Crystal record: PbGe3STe3 (Pm)

This crystal was modelled from SnGe3SSe3 (Pm; itself made from GeSe by substitution) by replacing Sn by Pb, then replacing Se by Te.

VASP relaxed the cell in rev-vdW-DF2, with PBE PAW potentials (S, Ge_d, Te, Pb_d), a 500 eV cutoff, Gaussian smearing of 0.02 eV. That geometry also served for GLLB-SC (GPAW) and the hybrid HSE06@PBE (GPAW).

Computing times, on virtual CPUs of a shared server
Method | k-points | One run
rev-vdW-DF2 (VASP) | 5×6×2 | not given
GLLB-SC (GPAW) | 5×6×2 | 86 s on 2 CPUs
HSE06@PBE (GPAW) | 3×3×1 | 38 s on 2 CPUs
G0W0@PBE (VASP) | 3×3×1 | not given
One run is the wall time to compute the 8-atom cell from scratch, at fixed geometry with those k-points, plus any analysis of its bands, orbitals and charges, which differs between methods.

The HSE06@PBE k-mesh misses a band edge, which was reached by a step of 0.44 eV along the rev-vdW-DF2 bands. Spin-orbit coupling is left out of the properties listed below, though the crystal holds Pb and Te. The formation energy's elemental references include the S8 molecule.

The crystal is monoclinic (Pm). Its primitive cell in extended XYZ format, in Å:
8
Lattice="4.5129 0 -0.0244 0 4.1471 0 -0.0489 0 11.8461" pbc="T T T"
S 2.338 0 1.738
Ge 0.909 2.074 1.254
Ge 4.015 0 10.648
Ge 2.544 0 4.102
Te 2.151 2.074 10.473
Te 4.209 0 7.901
Te 4.431 2.074 4.192
Pb 1.772 2.074 6.956

Property | Method and value
Band gap (eV) | rev-vdW-DF2 gives 0.39, GLLB-SC gives 0.81, HSE06@PBE gives 0.74
Formation energy (eV/atom) | rev-vdW-DF2 gives −0.175
Volume per atom (Å³) | rev-vdW-DF2 gives 27.71
Harmonic-mean electron mass (m_e) | rev-vdW-DF2 gives 0.490
Harmonic-mean hole mass (m_e) | rev-vdW-DF2 gives 0.84, GLLB-SC gives 0.79

In rev-vdW-DF2 the gap is indirect; the valence edge is mainly Te p. In Quantum ESPRESSO, rev-vdW-DF2 gives a harmonic-mean electron mass of 0.375 m_e and a harmonic-mean hole mass of 0.55 m_e.